HfTiZr2Se8 (C222)

HfTiZr2Se8 was modelled from HfZrO4 (I-4m2; itself made from ZrO2 by substitution) by replacing 50% of the Hf by Ti in an ordered pattern, then replacing O by Se.

The geometry is from PBE (Quantum ESPRESSO, 45 Ry cutoff) under symmetry constraints. Single-point runs followed with r2SCAN+rVV10 (VASP). Values from the machine-learned potential MACE-MPA-0 follow a separate relaxation.

Computing times, on virtual CPUs of a shared server
Method | k-points | One run
PBE (Quantum ESPRESSO) | 5×5×5 | 3.1 min on 8 CPUs
r2SCAN+rVV10 (VASP) | 5×5×5 | not given
MACE-MPA-0 | n/a | under 1 s on 1 CPU
One run is the wall time to compute the 12-atom cell from scratch, at fixed geometry with those k-points, plus any analysis of its bands, orbitals and charges, which differs between methods.

The cell's proportions changed by 25% as it relaxed. The density of states is a broadened average over interpolated bands, and can be 20% or more from the value at the Fermi level itself.

{"space_group": "C222 (No. 21)", "abc_angstrom": [7.476, 11.246, 7.477], "angles": [90, 90, 90], "sites": [["Se", "8l", 0.2474, 0.5122, 0.2458], ["Se", "4g", 0, 0.2742, 0], ["Se", "4h", 0, 0.2359, 0.5], ["Zr", "4k", 0.25, 0.25, 0.7499], ["Ti", "2b", 0, 0.5, 0], ["Hf", "2d", 0, 0, 0.5]]}

Formation energy (eV/atom): PBE gives −1.118, MACE-MPA-0 gives −1.110
Volume per atom (Å³): PBE gives 26.19, MACE-MPA-0 gives 26.73
Density of states within 0.4 eV of E_F (states/eV per atom): PBE gives 0.23, r2SCAN+rVV10 gives 0.15

It has no band gap in PBE, and the states at the Fermi level are mainly Se p and Ti d.

At 0 K, MACE-MPA-0 finds it unstable, with imaginary vibration at the zone centre (down to 90i cm⁻¹).